Relaxed structures: InGaSb2

The amount of Zn in strained InGaSb2 was varied, by putting it in place of one In atom in cells of 28 and 16 atoms. In each cell the atoms and the lattice normal to the strained plane relaxed.

InGaSb2 (R3m), under -1.5% of biaxial strain in the (0001) plane ({111} on the underlying cubic axes), relaxed in revTPSS (VASP):
{"group": "R3m", "cell": {"a": 4.4, "c": 22.252}, "sites": [["Ga", "3a", 0, 0, 0.0003], ["In", "3a", 0, 0, 0.5017], ["Sb", "3a", 0, 0, 0.1192], ["Sb", "3a", 0, 0, 0.6287]]}

Zn substituting for In in InGaSb2 (R3m), under -1.5% of biaxial strain in the (0001) plane ({111} on the underlying cubic axes), 14.3% Zn, relaxed in PBEsol (VASP):
{"group": "R3", "cell": {"a": 11.641, "c": 21.997}, "sites": [["Ga", "3a", 0, 0, 0.8576], ["Ga", "9b", 0.0469, 0.2372, 0.522], ["Ga", "9b", 0.1455, 0.7126, 0.858], ["In", "9b", 0.0487, 0.2425, 0.0223], ["In", "9b", 0.144, 0.72, 0.3566], ["Sb", "3a", 0, 0, 0.2351], ["Sb", "3a", 0, 0, 0.7377], ["Sb", "9b", 0.0432, 0.2212, 0.4022], ["Sb", "9b", 0.0479, 0.2393, 0.8945], ["Sb", "9b", 0.1427, 0.7139, 0.2287], ["Sb", "9b", 0.1435, 0.7149, 0.7378], ["Zn", "3a", 0, 0, 0.3537]]}

Zn substituting for In in InGaSb2 (R3m), under -1.5% of biaxial strain in the (0001) plane ({111} on the underlying cubic axes), 14.3% Zn, relaxed in revTPSS (VASP):
{"group": "R3", "cell": {"a": 11.641, "c": 22.079}, "sites": [["Ga", "3a", 0, 0, 0.8575], ["Ga", "9b", 0.047, 0.2371, 0.522], ["Ga", "9b", 0.1456, 0.7125, 0.8578], ["In", "9b", 0.0489, 0.2429, 0.0222], ["In", "9b", 0.1444, 0.7208, 0.3566], ["Sb", "3a", 0, 0, 0.2349], ["Sb", "3a", 0, 0, 0.738], ["Sb", "9b", 0.0428, 0.2203, 0.4026], ["Sb", "9b", 0.048, 0.2394, 0.8944], ["Sb", "9b", 0.1426, 0.714, 0.2287], ["Sb", "9b", 0.1436, 0.7152, 0.7379], ["Zn", "3a", 0, 0, 0.3533]]}

Zn substituting for In in InGaSb2 (R3m), under -1.5% of biaxial strain in the (0001) plane ({111} on the underlying cubic axes), 25% Zn, relaxed in PBEsol (VASP):
{"group": "R3m", "cell": {"a": 8.8, "c": 21.735}, "sites": [["Ga", "3a", 0, 0, 0.4996], ["Ga", "9b", 0.169, 0.3379, 0.834], ["In", "9b", 0.0076, 0.5038, 0.9995], ["Sb", "3a", 0, 0, 0.1239], ["Sb", "3a", 0, 0, 0.621], ["Sb", "9b", 0.0205, 0.5102, 0.6219], ["Sb", "9b", 0.1674, 0.3348, 0.4621], ["Zn", "3a", 0, 0, 0.003]]}

Zn substituting for In in InGaSb2 (R3m), under -1.5% of biaxial strain in the (0001) plane ({111} on the underlying cubic axes), 25% Zn, relaxed in revTPSS (VASP):
{"group": "R3m", "cell": {"a": 8.8, "c": 21.813}, "sites": [["Ga", "3a", 0, 0, 0.5], ["Ga", "9b", 0.1688, 0.3376, 0.8339], ["In", "9b", 0.0085, 0.5043, 0.9995], ["Sb", "3a", 0, 0, 0.1242], ["Sb", "3a", 0, 0, 0.621], ["Sb", "9b", 0.0215, 0.5108, 0.6214], ["Sb", "9b", 0.1672, 0.3345, 0.4621], ["Zn", "3a", 0, 0, 0.0037]]}
